Computed properties of Zr8CN7 (P-6m2)

Zr8CN7 was modelled from Mo8CN7 (Cm; itself made from MoN by substitution) by replacing Mo by Zr.

Method
The geometry is from r2SCAN (500 eV cutoff) under symmetry constraints. Values from PBE and the machine-learned potential PET-OMAD-S follow a separate relaxation.

Computing times, on virtual CPUs of a shared Intel Xeon (Granite Rapids) server
Method | k-points | Work | Runs | Total CPU time
r2SCAN | 7×7×6 | 3 cells of 16 atoms, relaxed | 23 | 62 min
PBE | 7×7×6 | 3 cells of 16 atoms, relaxed | 19 | 34 min
r2SCAN+SOC | 7×7×6 | 3 cells of 16 atoms, fixed geometry | 11 | 1.9 h
PET-OMAD-S | n/a | 3 cells of 16 atoms, relaxed, some with phonons and elastic constants | 124 | 0.5 min
This crystal was computed as one of a series. A total includes any relaxation, mostly from another method's geometry, and further runs for band edges, spin states, other properties or references, whose cells and meshes can differ.

The formation energy's elemental references include diamond-cubic C. The density of states is a broadened average over interpolated bands, and can be 20% or more from the value at the Fermi level itself.

Structure
The crystal is hexagonal (P-6m2). Its primitive cell in extended XYZ format, in Å:
16
Lattice="-5.5906 -3.2277 -0.0034 -5.5906 3.2277 -0.0034 0.0035 0 -5.6274" pbc="T T T"
C -1.863 0 -1.357
N -9.315 0 -4.175
N -4.657 1.616 -1.358
N -4.657 -1.616 -1.358
N -6.514 1.605 -4.173
N -6.514 -1.605 -4.173
N -7.456 0 -1.36
N -3.735 0 -4.171
Zr -5.589 0 -2.765
Zr -2.787 -1.605 -5.581
Zr -2.787 1.605 -5.581
Zr -2.788 1.605 -2.761
Zr -2.788 -1.605 -2.761
Zr -5.587 0 -5.58
Zr -0.009 0 -2.759
Zr -0.007 0 -5.58

Properties
Property | r2SCAN | PBE | PET-OMAD-S
Formation energy (eV/atom) | −1.492 | −1.283 | −1.465
Volume per atom (Å³) | 12.69 | 12.77 | 12.41
Bulk modulus (GPa) | n/a | n/a | 217
Density of states within 0.4 eV of E_F (states/eV per atom) | 0.25 | 0.29 | n/a

It has no band gap in r2SCAN, and the states at the Fermi level are mainly Zr d.

Stability
At 0 K, PET-OMAD-S finds no imaginary vibration at the zone centre.